Crystal record: Nb2WMoTe8 (Pmm2)

Nb2WMoTe8 was modelled from Nb2WMoSe8 (Pmm2; itself made from WSe2 by substitution) by replacing Se by Te.

How was it computed?
rev-vdW-DF2: plane-wave DFT (VASP), gave the structure
r2SCAN: meta-GGA DFT (VASP), at the rev-vdW-DF2 geometry

Computing times, on virtual CPUs of a shared server
Method | k-points | One run
rev-vdW-DF2 (VASP) | 9×3×5 | 3.1 min on 8 CPUs
r2SCAN (VASP) | 9×3×5 | 5 min on 4 CPUs
One run is the wall time to compute the 12-atom cell from scratch, at fixed geometry with those k-points, plus any analysis of its bands, orbitals and charges, which differs between methods.

The density of states is a broadened average over interpolated bands, and can be 20% or more from the value at the Fermi level itself. The orbitals' densities at the program's own Fermi level add up to more than the rev-vdW-DF2 density of states. Two such values in three are over 10% too low, and some by half.

Where are the atoms?
The crystal is orthorhombic (Pmm2). Its primitive cell in extended XYZ format, in Å:
12
Lattice="0 3.6094 0 0 0 13.7513 6.2359 0 0" pbc="T T T"
Te 2.1 0 8.768
Te 1.014 1.805 1.87
Te 2.1 0 4.983
Te 1.014 1.805 11.882
Te 5.186 1.805 8.635
Te 4.174 0 1.771
Te 5.186 1.805 5.116
Te 4.174 0 11.98
Nb 1.145 1.805 6.876
Nb 2.005 0 0
Mo 5.256 1.805 0
W 4.063 0 6.876

What does the calculation predict?
Formation energy (eV/atom): rev-vdW-DF2 gives −0.294
Volume per atom (Å³): rev-vdW-DF2 gives 25.79
Density of states within 0.4 eV of E_F (states/eV per atom): rev-vdW-DF2 gives 0.52, r2SCAN gives 0.47

It has no band gap in rev-vdW-DF2.